Relaxed structures: HfGeSiO6

In HfGeSiO6, every Hf atom was replaced by Zr or Sn. Each began in the structure of HfGeSiO6, and the atoms and the lattice relaxed within its symmetry.

HfGeSiO6 (P2), unstable to distortion according to a learned potential, relaxed in r2SCAN+rVV10 (VASP):
{"group": "P2", "cell": {"a": 5.316, "b": 6.099, "c": 5.602, "beta": 117.22}, "sites": [["Ge", "1b", 0, 0.344, 0.5], ["Hf", "1c", 0.5, 0.996, 0], ["O", "2e", 0.1828, 0.1804, 0.7832], ["O", "2e", 0.225, 0.5081, 0.4276], ["O", "2e", 0.4284, 0.8118, 0.2409], ["Si", "1d", 0.5, 0.6592, 0.5]]}

SnGeSiO6 (P2), unstable to distortion according to a learned potential, relaxed in r2SCAN+rVV10 (VASP):
{"group": "P2", "cell": {"a": 5.351, "b": 5.997, "c": 5.474, "beta": 118.3}, "sites": [["Ge", "1b", 0, 0.3396, 0.5], ["O", "2e", 0.165, 0.1764, 0.7997], ["O", "2e", 0.2328, 0.508, 0.4453], ["O", "2e", 0.3996, 0.8158, 0.2272], ["Si", "1d", 0.5, 0.6627, 0.5], ["Sn", "1c", 0.5, 0.9973, 0]]}
